CoMnSSe (R3m)

This crystal was built from CdMnSSe (Cm; itself made from MnS by substitution) by replacing Cd by Co.

How was it computed?
We optimised the atoms and lattice with plane-wave PBEsol, keeping the symmetry. We then ran r2SCAN on the result.

Computing times, on virtual CPUs of a shared Intel Xeon (Granite Rapids) server
Method | k-points | One run
PBEsol | 10×10×10 | 2.3 min on 6 CPUs
r2SCAN | 10×10×10 | 2.1 min on 6 CPUs
One run is the wall time to compute the 8-atom cell from scratch, at fixed geometry with those k-points, plus any analysis of its bands, orbitals and charges, which differs between methods.

The density of states is a broadened average over interpolated bands, and can be 20% or more from the value at the Fermi level itself. The formation energy's elemental references include antiferromagnetic fcc Mn and the S8 molecule. Bulk CoMnSSe was computed with one antiparallel order, which can lower its symmetry. At its relaxed geometry under PBEsol, the parallel order ends about 25 meV per magnetic atom higher, and no other order was tried.

Where are the atoms?
data_CoMnSSe
_symmetry_space_group_name_H-M 'R3m'
_symmetry_Int_Tables_number 160
_cell_length_a 3.473
_cell_length_b 3.473
_cell_length_c 33.336
_cell_angle_alpha 90
_cell_angle_beta 90
_cell_angle_gamma 120
loop_
_atom_site_label
_atom_site_fract_x
_atom_site_fract_y
_atom_site_fract_z
S1 0 0 0.3713
Mn1 0 0 0.7435
Se1 0 0 0.1253
Co1 0 0 0.0121
S2 0 0 0.8705
Mn2 0 0 0.2433
Se2 0 0 0.626
Co2 0 0 0.5079

What is known of its stability?
The machine-learned potential PET-OMat-S relaxes the crystal into a higher symmetry, or very nearly so.

What does the calculation predict?
Property | Method and value
Formation energy (eV/atom) | PBEsol gives −0.266
Spin moment per atom (μB) | PBEsol gives 0.26, r2SCAN gives 0.30
Volume per atom (Å³) | PBEsol gives 14.51
Density of states within 0.4 eV of E_F (states/eV per atom) | PBEsol gives 0.67, r2SCAN gives 0.41

It has no band gap in PBEsol, and the states at the Fermi level are mainly Co d and Mn d.